Relaxed structures from a DFT study of Zr on Ta's site in LiTaO3 (R3c)

They can include metastable forms and reference structures, such as a clean host or a free molecule. Learned potentials proposed many of the starting structures, and made any amorphous part.

A periodic cell (Li16O48Ta15Zr, charge -1), relaxed in r2SCAN:
80
Lattice="5.1374 -8.8982 0 -5.1374 -8.8982 0 -5.1374 -2.9661 -9.201" pbc="T T T"
Li -5.143 -11.846 -9.189
Li -7.683 -7.412 -9.171
Li -2.572 -7.426 -9.179
Li 0.003 -11.857 -9.128
Ta -5.137 -14.829 -8.481
Ta -7.706 -10.372 -8.481
Ta -2.577 -10.384 -8.482
Ta -5.128 -5.934 -8.482
O -4.219 -19.418 -7.579
O -1.618 -11.734 -7.574
O -4.43 -4.427 -7.579
O -4.135 -16.153 -7.519
O -6.782 -15.03 -7.52
O -1.644 -15.038 -7.518
O -4.486 -13.297 -7.523
O -6.7 -11.699 -7.519
O -4.224 -10.576 -7.52
O -7.049 -8.84 -7.527
O -1.924 -8.843 -7.525
O -4.133 -7.263 -7.517
Li -2.546 -13.352 -6.859
Li -5.137 -8.893 -6.883
Li -0.012 -8.898 -6.863
Li -2.562 -4.436 -6.853
Ta -2.575 -16.313 -6.177
Ta -5.133 -11.872 -6.181
Zr 0.004 -11.86 -6.167
Ta -2.561 -7.41 -6.178
O -3.562 -17.641 -5.217
O -3.241 -14.798 -5.218
O -1.05 -13.285 -5.194
O -6.109 -13.2 -5.217
O -3.488 -12.059 -5.213
O -5.772 -10.331 -5.218
O -0.704 -10.238 -5.192
O -3.568 -8.729 -5.211
O -6.062 -7.621 -5.213
O -0.922 -7.581 -5.211
O -3.217 -5.879 -5.224
O -3.381 -3.157 -5.183
Li 0 -14.833 -4.592
Li -2.57 -10.371 -4.564
Li 2.584 -10.373 -4.566
Li 0.003 -5.926 -4.523
Ta -2.536 -13.352 -3.892
Ta -5.138 -8.898 -3.887
Ta -0.018 -8.921 -3.891
Ta -2.58 -4.416 -3.89
O -1.644 -18.002 -2.919
O -1.579 -14.678 -2.884
O -4.217 -13.556 -2.934
O 0.919 -13.546 -2.914
O -1.917 -11.814 -2.917
O -4.131 -10.218 -2.919
O 1.004 -10.222 -2.911
O -1.649 -9.085 -2.885
O -4.49 -7.367 -2.92
O 0.646 -7.362 -2.933
O -1.561 -5.768 -2.931
O -1.902 -2.921 -2.886
Li 0.001 -11.861 -2.25
Li -2.553 -7.39 -2.252
Li 2.543 -7.411 -2.25
Li 0.02 -2.988 -2.26
Ta 0.002 -14.836 -1.582
Ta -2.569 -10.38 -1.578
Ta 2.575 -10.38 -1.578
Ta 0 -5.932 -1.608
O -0.998 -16.151 -0.617
O -0.636 -13.295 -0.618
O -3.568 -11.723 -0.643
O 1.568 -11.7 -0.612
O -0.921 -10.587 -0.613
O -3.215 -8.852 -0.619
O 1.911 -8.837 -0.645
O -1.005 -7.254 -0.635
O -3.475 -6.127 -0.641
O 1.645 -6.137 -0.63
O -0.638 -4.398 -0.636
O -0.924 -1.679 -0.609

A periodic cell (Li16O48Ta15Zr, charge +1), relaxed in r2SCAN:
80
Lattice="5.1374 -8.8982 0 -5.1374 -8.8982 0 -5.1374 -2.9661 -9.201" pbc="T T T"
Li -2.644 -16.313 -9.162
Li -5.101 -11.905 -9.149
Li -2.552 -7.413 -9.138
Ta -5.218 -6.13 -8.577
Ta -5.158 -14.822 -8.47
Ta -7.677 -10.392 -8.476
Ta -2.578 -10.349 -8.49
O -4.233 -19.387 -7.602
O -1.728 -15.144 -7.607
O -1.56 -11.659 -7.598
O -4.155 -16.135 -7.494
O -6.802 -15.015 -7.512
O -4.467 -13.286 -7.537
O -6.697 -11.713 -7.476
O -4.215 -10.573 -7.518
O -7.063 -8.882 -7.491
O -1.907 -8.813 -7.543
O -4.154 -7.304 -7.511
O -4.708 -4.634 -7.173
Li -2.474 -13.349 -7
Li -5.159 -17.664 -6.925
Li -5.141 -8.928 -6.813
Li -2.531 -4.468 -6.73
Ta -2.574 -16.324 -6.173
Ta -5.089 -11.88 -6.188
Zr 0.066 -11.606 -6.172
Ta -2.567 -7.423 -6.168
O -0.468 -13.606 -5.964
O -3.362 -12.106 -5.256
O -3.605 -17.643 -5.222
O -3.125 -14.74 -5.204
O -6.061 -13.185 -5.191
O -5.713 -10.357 -5.2
O -3.563 -8.727 -5.194
O -6.069 -7.661 -5.218
O -0.919 -7.605 -5.21
O -3.142 -5.873 -5.206
O -3.358 -3.118 -5.183
O -0.807 -10.246 -5.071
Li -5.048 -6.032 -4.605
Li -0.067 -5.965 -4.612
Li -2.639 -10.375 -4.516
Li -7.648 -10.349 -4.525
Ta -5.136 -8.9 -3.872
Ta -0.03 -8.896 -3.861
Ta -2.564 -4.387 -3.878
Ta -2.739 -13.334 -3.789
O -1.527 -14.587 -3.016
O -1.631 -18.008 -2.904
O 0.929 -13.513 -2.931
O -1.925 -11.824 -2.927
O -4.108 -10.221 -2.911
O 1.002 -10.191 -2.896
O -4.496 -7.347 -2.94
O 0.679 -7.308 -2.945
O -1.547 -5.764 -2.922
O -1.896 -2.899 -2.869
O -4.287 -13.459 -2.834
O -1.638 -9.041 -2.803
Li -2.519 -16.3 -2.27
Li -2.612 -7.36 -2.319
Li -0.045 -2.871 -2.254
Li -0.008 -11.841 -2.229
Ta 0.019 -14.796 -1.605
Ta -2.568 -10.353 -1.557
Ta 2.557 -10.375 -1.554
Ta -0.042 -6.04 -1.596
O -1.054 -16.095 -0.7
O -3.476 -6.154 -0.653
O -0.632 -13.281 -0.62
O 1.549 -11.691 -0.612
O -0.93 -10.586 -0.604
O 1.918 -8.822 -0.632
O -1.002 -7.329 -0.609
O 1.612 -6.092 -0.631
O -0.724 -4.471 -0.622
O -0.926 -1.693 -0.565
O -3.605 -11.668 -0.534
O -3.262 -8.891 -0.549
Li 5.039 -8.823 -0.036

A periodic cell (Li16O48Ta15Zr, charge +3), relaxed in r2SCAN:
80
Lattice="5.1374 -8.8982 0 -5.1374 -8.8982 0 -5.1374 -2.9661 -9.201" pbc="T T T"
Li -7.587 -16.391 -9.108
Li -5.105 -11.893 -9.12
Ta -5.019 -6.149 -8.783
Ta -5.15 -14.786 -8.481
Ta -2.608 -10.366 -8.477
Ta -7.661 -10.333 -8.462
O -1.601 -11.712 -7.558
O -4.227 -19.26 -7.535
O -3.977 -16.003 -7.492
O -6.75 -15.055 -7.493
O -4.542 -13.226 -7.544
O -4.232 -10.565 -7.487
O -7.048 -8.762 -7.516
O -1.91 -8.841 -7.534
O -4.129 -7.278 -7.527
O -6.751 -11.656 -7.423
O -4.56 -4.594 -7.338
O -1.399 -14.677 -7.237
Li -5.157 -17.55 -6.974
Li -2.728 -13.201 -6.963
Li -5.128 -8.88 -6.835
Li -2.485 -4.486 -6.713
O -0.417 -13.997 -6.367
Zr 0.039 -11.569 -6.282
Ta -5.147 -11.851 -6.161
Ta -2.574 -7.448 -6.164
Ta -2.586 -16.36 -6.075
O -3.567 -17.651 -5.168
O -3.114 -14.738 -5.156
O -6.116 -13.175 -5.188
O -3.407 -12.133 -5.24
O -5.762 -10.346 -5.159
O -3.565 -8.749 -5.191
O -6.039 -7.638 -5.198
O -0.888 -7.637 -5.234
O -3.156 -5.912 -5.192
O -3.505 -3.218 -5.187
O -0.778 -10.287 -5.053
Li -0.093 -5.957 -4.661
Li -2.646 -10.411 -4.571
Li -4.994 -6.117 -4.465
Li -2.551 -1.543 -4.486
Ta -5.142 -8.905 -3.858
Ta -0.047 -8.916 -3.861
Ta -2.609 -4.422 -3.875
Ta -2.777 -13.329 -3.73
O -1.561 -14.587 -2.962
O -1.623 -18.006 -2.869
O 0.893 -13.555 -2.921
O -1.926 -11.804 -2.941
O -4.105 -10.211 -2.882
O 0.996 -10.182 -2.88
O -4.511 -7.349 -2.925
O 0.663 -7.324 -2.928
O -1.566 -5.761 -2.891
O -1.96 -2.891 -2.917
O -4.33 -13.441 -2.783
O -1.657 -8.999 -2.8
Li -5.242 -11.73 -2.489
Li -0.005 -11.862 -2.273
Li -2.646 -7.311 -2.297
Li 2.601 -7.417 -2.25
Ta -0.022 -14.821 -1.582
Ta 2.55 -10.374 -1.555
Ta -2.524 -10.284 -1.592
Ta -0.038 -6.071 -1.613
O -1.068 -16.124 -0.667
O -3.487 -6.194 -0.658
O -0.593 -13.301 -0.567
O -3.492 -11.763 -0.604
O 1.578 -11.698 -0.597
O -0.909 -10.586 -0.617
O 1.914 -8.839 -0.61
O -1.011 -7.323 -0.581
O 1.594 -6.106 -0.606
O -0.889 -1.756 -0.612
O -3.254 -8.924 -0.475
O -0.789 -4.499 -0.548
Li -0.1 -17.765 -0.214
Li 2.405 -13.41 -0.09

A periodic cell (Li16O48Ta15Zr, charge +2, atomic moments summing to 0.9 μB), relaxed in r2SCAN:
80
Lattice="5.1374 -8.8982 0 -5.1374 -8.8982 0 -5.1374 -2.9661 -9.201" pbc="T T T"
Li -2.7 -16.332 -9.166
Li -5.109 -11.913 -9.134
Li -2.547 -7.421 -9.135
Ta -5.229 -6.191 -8.637
Ta -5.175 -14.819 -8.477
Ta -7.658 -10.366 -8.486
Ta -2.576 -10.365 -8.479
O -4.228 -19.288 -7.585
O -1.559 -11.706 -7.555
O -4.124 -16.096 -7.494
O -6.804 -15.036 -7.508
O -1.682 -15.038 -7.541
O -4.521 -13.266 -7.541
O -6.716 -11.676 -7.457
O -4.208 -10.577 -7.497
O -7.053 -8.832 -7.516
O -1.909 -8.834 -7.522
O -4.159 -7.286 -7.507
O -4.537 -4.568 -7.283
Li -2.612 -13.343 -7.095
Li -5.156 -17.597 -6.928
Li -5.141 -8.921 -6.805
Li -2.43 -4.463 -6.719
Ta -2.568 -16.312 -6.161
Ta -5.1 -11.865 -6.173
Zr 0.076 -11.522 -6.225
Ta -2.572 -7.434 -6.165
O -0.154 -13.714 -6.136
O -3.602 -17.624 -5.213
O -3.106 -14.714 -5.2
O -6.088 -13.177 -5.194
O -3.383 -12.108 -5.238
O -5.741 -10.347 -5.191
O -3.573 -8.733 -5.193
O -6.064 -7.651 -5.208
O -0.919 -7.607 -5.205
O -3.151 -5.887 -5.192
O -3.42 -3.149 -5.18
O -0.802 -10.245 -5.062
Li -0.068 -5.959 -4.644
Li -2.642 -10.378 -4.507
Li 2.603 -10.359 -4.506
Li -5.013 -6.12 -4.508
Ta -5.149 -8.91 -3.865
Ta -0.043 -8.901 -3.851
Ta -2.573 -4.401 -3.866
Ta -2.763 -13.331 -3.757
O -1.539 -14.587 -2.999
O -1.637 -18.013 -2.888
O 0.912 -13.527 -2.932
O -1.936 -11.816 -2.922
O -4.114 -10.214 -2.898
O 1.002 -10.188 -2.891
O -4.515 -7.35 -2.933
O 0.691 -7.316 -2.943
O -1.552 -5.772 -2.915
O -1.91 -2.902 -2.875
O -4.31 -13.459 -2.807
O -1.646 -9.041 -2.797
Li -2.509 -16.312 -2.271
Li -5.19 -11.751 -2.293
Li -2.63 -7.36 -2.324
Li -0.018 -11.844 -2.247
Ta 0.004 -14.802 -1.593
Ta 2.548 -10.38 -1.55
Ta -0.02 -6.078 -1.62
Ta -2.584 -10.35 -1.543
O -1.054 -16.109 -0.676
O -3.478 -6.154 -0.662
O -0.641 -13.287 -0.609
O -3.618 -11.69 -0.554
O 1.542 -11.696 -0.607
O -0.939 -10.587 -0.604
O 1.923 -8.835 -0.608
O -0.998 -7.333 -0.606
O 1.603 -6.11 -0.604
O -0.763 -4.506 -0.617
O -0.925 -1.715 -0.564
O -3.267 -8.89 -0.518
Li -0.094 -17.745 -0.143

A periodic cell (Li16O48Ta15Zr, charge +3), relaxed in r2SCAN:
80
Lattice="5.1374 -8.8982 0 -5.1374 -8.8982 0 -5.1374 -2.9661 -9.201" pbc="T T T"
Li -7.681 -16.249 -9.177
Ta -5.107 -14.85 -8.5
Ta -7.69 -10.352 -8.491
Ta -2.628 -10.348 -8.507
Ta -5.112 -5.917 -8.481
O -6.769 -15.099 -7.576
O -4.558 -13.258 -7.552
O -7.03 -8.794 -7.557
O -4.188 -19.313 -7.498
O -4.098 -16.093 -7.477
O -1.615 -14.987 -7.521
O -1.793 -11.819 -7.532
O -4.257 -10.538 -7.521
O -1.906 -8.903 -7.486
O -4.114 -7.252 -7.51
O -4.41 -4.425 -7.492
O -6.772 -11.664 -7.424
Li -7.635 -13.409 -7.276
Li -2.734 -13.464 -6.98
Li -5.139 -8.831 -6.906
Li -5.104 -17.678 -6.808
Zr -0.16 -11.735 -6.519
Ta -2.498 -16.319 -6.207
Ta -5.077 -11.8 -6.216
Ta -2.548 -7.417 -6.212
O -3.025 -14.678 -5.251
O -3.16 -5.79 -5.269
O -3.533 -17.545 -5.186
O -6.051 -13.224 -5.226
O -3.449 -12.072 -5.227
O -5.764 -10.34 -5.185
O -0.605 -10.287 -5.178
O -3.527 -8.714 -5.187
O -5.999 -7.64 -5.241
O -0.904 -7.579 -5.238
O -0.665 -13.208 -4.899
Li -4.922 -14.956 -4.699
Li -5.002 -6.118 -4.609
Li -2.499 -10.375 -4.544
Li -2.468 -19.035 -4.403
O 0.33 -12.545 -4.035
Ta -5.095 -8.903 -3.904
Ta -0.033 -8.892 -3.894
Ta -2.269 -4.613 -3.934
Ta -2.659 -13.347 -3.793
O 0.92 -13.538 -3.126
O -2.039 -2.936 -3.069
O -1.599 -18.01 -2.9
O -4.291 -13.524 -2.916
O -1.974 -11.784 -2.916
O 1.027 -10.162 -2.916
O -1.647 -9.076 -2.896
O -4.521 -7.317 -2.922
O 0.642 -7.301 -2.945
O -1.618 -14.642 -2.822
O -4.153 -10.171 -2.838
O -1.593 -5.867 -2.825
Li -2.608 -16.362 -2.393
Li -0.08 -11.699 -2.164
Li -2.625 -7.463 -2.216
Li -0.023 -2.935 -2.204
Ta -2.548 -10.374 -1.577
Ta 2.539 -10.381 -1.59
Ta -0.078 -14.898 -1.521
Ta 0.041 -5.978 -1.526
Li -5.109 -8.979 -0.756
O -0.615 -13.286 -0.653
O -3.488 -6.109 -0.678
O -0.923 -1.747 -0.682
O -0.969 -16.211 -0.55
O -3.547 -11.679 -0.595
O 1.571 -11.722 -0.64
O -0.9 -10.59 -0.63
O -3.183 -8.815 -0.607
O 1.92 -8.837 -0.647
O -0.952 -7.273 -0.563
O 1.704 -6.11 -0.606
O -0.601 -4.416 -0.623
Li 0.008 -8.948 -0.019
Li -2.519 -4.447 -0.002

A periodic cell (Li16O48Ta15Zr, charge +3), relaxed in r2SCAN:
80
Lattice="5.1374 -8.8982 0 -5.1374 -8.8982 0 -5.1374 -2.9661 -9.201" pbc="T T T"
Li -2.638 -16.338 -9.118
Li -5.203 -11.845 -9.118
Ta -5.217 -6.14 -8.592
Ta -5.08 -14.823 -8.457
Ta -2.632 -10.402 -8.512
Ta -7.701 -10.32 -8.427
Li -7.519 -13.324 -7.973
O -1.682 -11.796 -7.569
O -4.111 -16.151 -7.497
O -6.781 -15.068 -7.536
O -1.643 -15.017 -7.49
O -6.65 -11.661 -7.517
O -4.192 -10.561 -7.455
O -1.837 -8.916 -7.455
O -7.036 -8.805 -7.475
O -4.122 -7.275 -7.522
O -4.121 -19.488 -7.364
O -4.529 -13.302 -7.433
O -4.4 -4.518 -7.358
Li -4.996 -17.788 -6.837
Li -2.649 -13.405 -6.833
Li -5.146 -8.893 -6.812
Ta -2.463 -7.522 -6.324
O -3.444 -4.48 -6.254
Zr -0.261 -11.781 -6.235
Ta -2.557 -16.271 -6.142
Ta -5.182 -11.837 -6.136
O -3.415 -5.67 -5.365
O -3.603 -17.589 -5.195
O -3.233 -14.751 -5.195
O -3.542 -12.05 -5.15
O -5.777 -10.279 -5.184
O -3.57 -8.62 -5.196
O -1.044 -13.223 -5.112
O -6.255 -13.11 -5.124
O -0.749 -10.219 -5.13
O -6.083 -7.581 -5.138
O -0.967 -7.519 -5.146
Li -5.099 -14.794 -4.65
Li -0.123 -14.778 -4.453
Li -2.638 -10.342 -4.518
Li -2.453 -18.95 -4.411
Ta -2.576 -13.329 -3.858
Ta -0.022 -8.902 -3.869
Ta -5.091 -8.826 -3.871
Ta -2.436 -4.519 -3.684
O 0.941 -13.504 -2.963
O -1.598 -18.005 -2.859
O -1.575 -14.646 -2.852
O -4.261 -13.558 -2.877
O -1.937 -11.801 -2.855
O -4.104 -10.162 -2.902
O 1.055 -10.221 -2.947
O 0.696 -7.365 -2.873
O -4.465 -7.31 -2.887
O -1.905 -2.929 -2.856
O -1.616 -9.054 -2.813
O -1.592 -5.881 -2.844
Li -2.493 -16.312 -2.36
Li -5.073 -11.821 -2.359
Li 0.01 -11.866 -2.272
Li -2.586 -7.448 -2.118
Ta -0.016 -14.807 -1.552
Ta -2.554 -10.357 -1.593
Ta 0.099 -6.035 -1.586
Ta 2.576 -10.345 -1.539
O -1.006 -16.129 -0.59
O -0.61 -13.254 -0.622
O -3.601 -11.651 -0.564
O 1.566 -11.672 -0.59
O 1.878 -8.817 -0.615
O -0.979 -7.234 -0.576
O -3.498 -6.14 -0.573
O -0.707 -4.453 -0.619
O -0.986 -10.563 -0.485
O -3.195 -8.866 -0.521
O 1.678 -6.072 -0.54
O -0.928 -1.675 -0.534
Li -5.124 -8.866 -0.359
Li -2.515 -13.251 -0.135

A periodic cell (Li16O48Ta15Zr, charge +1), relaxed in r2SCAN:
80
Lattice="5.1374 -8.8982 0 -5.1374 -8.8982 0 -5.1374 -2.9661 -9.201" pbc="T T T"
Li -5.12 -11.839 -9.12
Li -2.493 -7.512 -9.055
Ta -5.14 -14.824 -8.482
Ta -7.693 -10.376 -8.479
Ta -2.544 -10.44 -8.489
Ta -5.317 -6.173 -8.535
O -3.933 -4.72 -8.222
O -4.202 -19.503 -7.565
O -1.524 -11.808 -7.614
O -4.107 -16.148 -7.528
O -6.766 -15.101 -7.517
O -4.479 -13.316 -7.516
O -6.664 -11.69 -7.533
O -4.179 -10.624 -7.51
O -1.923 -8.885 -7.526
O -7.057 -8.815 -7.537
O -4.189 -7.327 -7.517
O -1.669 -14.974 -7.417
Li -5.13 -17.75 -6.972
Li -7.576 -13.363 -6.849
Li -2.575 -13.314 -6.822
Li -5.138 -8.966 -6.841
Ta -5.124 -11.889 -6.175
Ta -2.566 -7.451 -6.168
Ta -2.599 -16.337 -6.145
Zr -0.066 -11.748 -6.087
O -3.593 -17.719 -5.25
O -3.406 -3.25 -5.288
O -3.257 -14.837 -5.16
O -1.042 -13.274 -5.181
O -6.121 -13.218 -5.239
O -3.474 -12.093 -5.211
O -5.753 -10.355 -5.206
O -3.581 -8.759 -5.205
O -6.092 -7.65 -5.193
O -0.917 -7.608 -5.215
O -3.238 -5.917 -5.249
O -0.805 -10.255 -5.11
Li -0.019 -14.854 -4.551
Li -2.678 -10.391 -4.621
Li -0.035 -5.913 -4.593
Li -2.51 -1.573 -4.585
Ta -2.538 -13.372 -3.875
Ta -5.143 -8.899 -3.865
Ta 0.051 -8.899 -3.918
Ta -2.603 -4.464 -3.915
O -1.533 -5.772 -2.956
O -1.956 -2.921 -2.957
O -1.644 -18.035 -2.908
O -1.577 -14.695 -2.887
O 0.914 -13.57 -2.922
O -4.211 -13.53 -2.887
O -4.119 -10.224 -2.88
O 0.965 -10.239 -2.918
O -1.619 -8.985 -2.88
O -4.495 -7.366 -2.93
O 0.711 -7.376 -2.933
O -1.988 -11.83 -2.802
Li -5.193 -11.863 -2.494
Li 0 -11.903 -2.214
Li 2.623 -7.444 -2.224
Li -2.585 -7.306 -2.233
Ta -2.447 -10.208 -1.68
Ta 0.053 -6.007 -1.652
Ta -0.008 -14.841 -1.578
Ta 2.559 -10.411 -1.584
O -3.193 -8.768 -0.681
O -0.672 -4.441 -0.654
O -0.998 -16.178 -0.636
O -0.645 -13.303 -0.617
O 1.549 -11.739 -0.635
O -0.903 -10.56 -0.607
O 1.919 -8.867 -0.645
O -0.986 -7.241 -0.631
O 1.656 -6.156 -0.612
O -3.491 -6.137 -0.632
O -0.955 -1.771 -0.603
O -3.519 -11.429 -0.261
Li 2.43 -13.411 -0.008
Li -5.113 -8.936 -0.032

A periodic cell (Li38O114Ta37Zr, charge -1), relaxed in r2SCAN:
190
Lattice="7.706 10.3812 4.6005 12.8434 -1.483 -4.6005 -5.1374 11.8642 -4.6005" pbc="T T T"
Li 7.708 10.382 -9.142
O 8.407 8.918 -7.573
O 6.09 10.508 -7.572
O 8.623 11.719 -7.574
Li 5.147 8.886 -6.855
Li 10.283 8.905 -6.853
Li 7.694 13.348 -6.858
Ta 10.272 5.935 -6.178
Ta 2.576 10.381 -6.177
Zr 7.708 10.381 -6.168
Ta 10.274 14.824 -6.177
O 12.203 3.012 -5.223
O 9.271 4.607 -5.221
O 6.778 5.723 -5.222
O 11.922 5.722 -5.224
O 4.458 7.443 -5.212
O 9.633 7.456 -5.211
O 6.653 8.963 -5.187
O 11.877 9.036 -5.211
O 1.565 9.061 -5.222
O -0.923 10.174 -5.222
O 4.21 10.179 -5.209
O 9.462 10.178 -5.186
O 1.926 11.916 -5.223
O 12.207 11.906 -5.222
O 7.007 12.004 -5.187
O 4.139 13.515 -5.22
O 9.281 13.511 -5.208
O 11.927 14.622 -5.223
O 6.788 14.665 -5.212
O 9.636 16.362 -5.224
O 11.844 17.959 -5.221
Li 10.277 2.964 -4.562
Li 2.561 7.418 -4.555
Li 7.7 7.407 -4.571
Li 12.846 7.404 -4.555
Li 0 11.863 -4.563
Li 5.136 11.874 -4.559
Li 10.287 11.862 -4.559
Li 7.715 16.318 -4.555
Li 12.845 16.313 -4.562
Ta 10.272 -0.008 -3.876
Ta 7.705 4.448 -3.879
Ta 12.853 4.45 -3.884
Ta -0.003 8.889 -3.884
Ta 5.167 8.889 -3.886
Ta 10.267 8.927 -3.885
Ta 2.569 13.347 -3.879
Ta 7.685 13.326 -3.885
Ta 12.844 13.346 -3.879
Ta -2.573 13.352 -3.876
Ta 10.269 17.803 -3.884
Ta 15.42 17.797 -3.876
O 8.615 -0.199 -2.926
O 5.79 1.533 -2.922
O 10.914 1.534 -2.922
O 3.575 3.125 -2.923
O 8.707 3.131 -2.92
O 13.85 3.125 -2.92
O 6.058 4.246 -2.923
O 11.198 4.245 -2.928
O 3.213 5.97 -2.914
O 8.349 5.982 -2.921
O 13.497 5.978 -2.924
O 0.998 7.569 -2.922
O 6.124 7.561 -2.882
O 11.296 7.572 -2.922
O -1.649 8.69 -2.922
O 3.478 8.678 -2.924
O 8.631 8.692 -2.908
O 13.774 8.696 -2.914
O 0.646 10.426 -2.929
O 5.781 10.427 -2.91
O 10.941 10.422 -2.884
O 16.057 10.433 -2.926
O -1.56 12.028 -2.92
O 3.575 12.025 -2.92
O 8.708 12.027 -2.908
O 13.844 12.021 -2.922
O 0.926 13.14 -2.921
O 11.195 13.138 -2.921
O 16.328 13.146 -2.922
O 6.055 13.162 -2.884
O -1.911 14.886 -2.926
O 3.217 14.878 -2.923
O 8.346 14.896 -2.924
O 13.485 14.874 -2.922
O 1.001 16.466 -2.92
O 6.133 16.479 -2.912
O 11.275 16.474 -2.927
O 16.415 16.458 -2.924
O 3.487 17.588 -2.925
O 8.625 17.598 -2.923
O 13.766 17.584 -2.921
O 10.92 19.331 -2.922
Li 7.71 1.487 -2.262
Li 0 5.929 -2.263
Li 5.133 5.923 -2.252
Li 10.278 5.938 -2.272
Li 15.413 5.932 -2.262
Li 2.574 10.373 -2.273
Li 7.706 10.38 -2.253
Li 12.852 10.38 -2.252
Li 0.003 14.823 -2.262
Li 5.133 14.836 -2.252
Li 10.267 14.828 -2.272
Li 15.405 14.83 -2.262
Li 7.705 19.279 -2.263
Ta 0.007 2.964 -1.577
Ta 5.139 2.963 -1.578
Ta 10.287 2.971 -1.576
Ta 2.58 7.426 -1.589
Ta 7.705 7.412 -1.576
Ta 12.829 7.416 -1.588
Ta 17.98 7.42 -1.576
Ta 0 11.851 -1.576
Ta 5.138 11.866 -1.575
Ta 10.279 11.862 -1.575
Ta 15.415 11.865 -1.578
Ta 2.567 16.313 -1.578
Ta 7.713 16.297 -1.588
Ta 12.833 16.319 -1.576
Ta 5.134 20.756 -1.577
O 1.932 0.048 -0.627
O 4.145 1.64 -0.63
O 1.667 2.77 -0.644
O 6.789 2.763 -0.621
O 4.497 4.5 -0.624
O 9.626 4.505 -0.627
O 1.566 6.095 -0.624
O 6.712 6.087 -0.607
O 11.843 6.088 -0.618
O 4.218 7.205 -0.616
O 9.356 7.211 -0.618
O 14.49 7.206 -0.625
O 1.923 8.948 -0.621
O 7.065 8.946 -0.616
O 12.204 8.948 -0.617
O 17.32 8.957 -0.644
O 4.138 10.538 -0.617
O 9.274 10.542 -0.614
O 14.407 10.542 -0.622
O 19.545 10.546 -0.625
O 1.658 11.659 -0.627
O 6.786 11.657 -0.616
O 11.924 11.667 -0.609
O 17.059 11.667 -0.631
O 4.487 13.391 -0.609
O 9.629 13.395 -0.619
O 14.765 13.396 -0.622
O 1.569 14.986 -0.62
O 6.702 14.992 -0.615
O 11.839 14.981 -0.626
O 4.218 16.103 -0.623
O 9.358 16.109 -0.62
O 1.919 17.838 -0.632
O 7.067 17.844 -0.626
O 4.136 19.418 -0.642
O 1.646 20.551 -0.626
Li 7.71 4.446 0.039
Li 2.574 4.455 0.033
Li 5.139 8.895 0.037
Li 10.278 8.898 0.037
Li 15.405 8.898 0.032
Li 2.567 13.345 0.039
Li 7.706 13.347 0.037
Li 12.846 13.349 0.039
Li 5.143 17.788 0.033
Ta 5.138 5.931 0.726
Ta 10.274 5.932 0.72
Ta 2.57 10.381 0.72
Ta 7.706 10.38 0.725
Ta 12.844 10.381 0.726
Ta 5.136 14.829 0.726
Ta 10.275 14.828 0.72
O 3.491 5.728 1.681
O 5.783 7.464 1.678
O 10.923 7.467 1.671
O 3.574 9.054 1.673
O 8.706 9.055 1.681
O 13.844 9.058 1.682
O 6.058 10.178 1.68
O 11.195 10.175 1.678
O 8.355 11.911 1.679
O 6.141 13.506 1.679
O 8.623 14.624 1.672
O 5.784 16.359 1.68
Li 7.704 7.409 2.338
Li 5.135 11.867 2.338
Li 10.279 11.863 2.338
